GaPb3 (Fm-3m)

This crystal was modelled from ZnPb3 (Fm-3m) by replacing Zn by Ga.

Structure relaxed by PBE in the program ABINIT. Relaxed separately: the machine-learned potential PET-OMat-S and PBEsol (VASP).

Computing times, on virtual CPUs of a shared Intel Xeon (Granite Rapids) server
Method | k-points | One run
PBE (ABINIT) | 8×8×8 | 2.4 min on 2 CPUs
PBEsol (VASP) | 8×8×8 | not given
LAK (VASP) | 8×8×8 | not given
PET-OMat-S | n/a | under 1 s on 1 CPU
One run is the wall time to compute the 4-atom cell from scratch, at fixed geometry with those k-points, plus any analysis of its bands, orbitals and charges, which differs between methods.

A machine-learned potential finds that this structure, once disturbed, distorts and gains at least 43 meV per atom. The density of states is a broadened average over interpolated bands, and can be 20% or more from the value at the Fermi level itself. In a related crystal, the mean Fermi velocity still moved on a denser k-mesh. The Fermi velocity is from interpolated bands, which at times puts it 10 to 20% too low.

The crystal is cubic (Fm-3m). Its primitive cell in POSCAR format:
GaPb3
1.0
0 3.8933 3.8933
3.8933 0 3.8933
3.8933 3.8933 0
Ga Pb
1 3
Direct
0 0 0
0.25 0.25 0.25
0.75 0.75 0.75
0.5 0.5 0.5

Property | Method and value
Formation energy (eV/atom) | PBE gives 0.085, PET-OMat-S gives 0.075, PBEsol gives 0.091
Volume per atom (Å³) | PBE gives 29.51, PET-OMat-S gives 29.56, PBEsol gives 27.49
Bulk modulus (GPa) | PET-OMat-S gives 37
Density of states at E_F (states/eV per atom) | PBE gives 0.64, PBEsol gives 0.63
Mean Fermi velocity (10⁵ m/s) | PBE gives 9.4, PBEsol gives 9.6

It has no band gap in PBE.

At 0 K, PET-OMat-S finds a vibration that is very soft or unstable. In PBE it is unstable against its elements.